Crystal record: Mn4Pt2Pd2CoNi3 (I4mm)

Mn4Pt2Pd2CoNi3 was derived from Mn2FePdNi2 (P4mm; itself made from NiMn by substitution) by replacing 25% of the Ni by Co in an ordered pattern, then replacing Fe by Pt.

How was it computed?
Our DFT code relaxed the cell in PBEsol, with our DFT code's soft PAW datasets, plane waves to 420 eV, Gaussian smearing of 0.1 eV. That geometry also served for r2SCAN (VASP) and r2SCAN-L (VASP).

Computing times, on virtual CPUs of a shared AMD EPYC server
Method | k-points | One run
PBEsol (our DFT code) | 9×9×9 | 2.8 min on 2 CPUs
r2SCAN (VASP) | 9×9×9 | not given
r2SCAN-L (VASP) | 9×9×9 | not given
One run is the wall time to compute the 12-atom cell from scratch, at fixed geometry with those k-points, plus any analysis of its bands, orbitals and charges, which differs between methods.

The formation energy's elemental references include antiferromagnetic fcc Mn. r2SCAN-L is an orbital-free form of r2SCAN, which takes the density's Laplacian in place of the kinetic energy density. The density of states is a broadened average over interpolated bands, and can be 20% or more from the value at the Fermi level itself. Bulk Mn4Pt2Pd2CoNi3 was computed with parallel spins. At its relaxed geometry under PBEsol, one antiparallel start ends within 15 meV per magnetic atom, so the true order is left open.

Where are the atoms?
The crystal is tetragonal (I4mm). Its primitive cell in extended XYZ format, in Å:
12
Lattice="-2.7735 2.7735 0 -2.7735 -2.7735 0 2.7735 0 9.9981" pbc="T T T"
Mn 0 0 3.361
Mn -2.773 0 3.361
Mn 0 0 6.434
Mn -2.773 0 6.434
Pt 0 0 0.213
Pt -2.773 0 0.213
Co -1.387 -1.387 1.905
Ni -1.387 1.387 1.926
Ni -1.387 -1.387 4.858
Ni -1.387 1.387 4.872
Pd -1.387 -1.387 8.205
Pd -1.387 1.387 8.208

What does the calculation predict?
Method | Formation energy (eV/atom) | Spin moment per atom (μB) | Volume per atom (Å³) | Density of states within 0.4 eV of E_F (states/eV per atom)
PBEsol | 0.004 | 1.55 | 12.82 | 1.08
r2SCAN | n/a | 1.68 | n/a | 0.62
r2SCAN-L | n/a | 1.62 | n/a | 0.82

It has no band gap in PBEsol, and the states at the Fermi level are mainly Mn d, Ni d and Pt d. The machine-learned potential SevenNet-l3i5 has no result, as it relaxes the crystal to another structure.